Relaxed structures: Ba2NdSbO6

A uniaxial stress strained Ba2NdSbO6 along [0001]. Positive strain is tensile. Indices refer to the conventional cell of the ordered crystal (R-3). The atoms and the rest of the lattice relaxed, so that the only stress is the imposed one.

Ba2NdSbO6 (R-3), spin-polarized, relaxed in PBEsol (VASP):
{"group": "R-3", "cell": {"a": 6.054, "c": 14.688}, "sites": [["Ba", "6c", 0, 0, 0.2509], ["Nd", "3a", 0, 0, 0], ["O", "18f", 0.0237, 0.4716, 0.2452], ["Sb", "3b", 0, 0, 0.5]]}

Ba2NdSbO6 (R-3), -1.2% uniaxial strain along [0001], spin-polarized, relaxed in PBEsol (VASP):
{"group": "R-3", "cell": {"a": 6.076, "c": 14.512}, "sites": [["Ba", "6c", 0, 0, 0.2515], ["Nd", "3a", 0, 0, 0], ["O", "18f", 0.0248, 0.47, 0.2458], ["Sb", "3b", 0, 0, 0.5]]}

Ba2NdSbO6 (R-3), -2.4% uniaxial strain along [0001], spin-polarized, relaxed in PBEsol (VASP):
{"group": "R-3", "cell": {"a": 6.097, "c": 14.336}, "sites": [["Ba", "6c", 0, 0, 0.2519], ["Nd", "3a", 0, 0, 0], ["O", "18f", 0.0258, 0.4681, 0.2463], ["Sb", "3b", 0, 0, 0.5]]}

Ba2NdSbO6 (R-3), -3.6% uniaxial strain along [0001], other dimensions held, relaxed in PBEsol (VASP) (doubtful: the cells may be in different spin or electronic states, so their differences needn't come from the stated change):
{"group": "R-3", "cell": {"a": 6.054, "c": 14.16}, "sites": [["Ba", "6c", 0, 0, 0.2513], ["Nd", "3a", 0, 0, 0], ["O", "18f", 0.0199, 0.4658, 0.2474], ["Sb", "3b", 0, 0, 0.5]]}
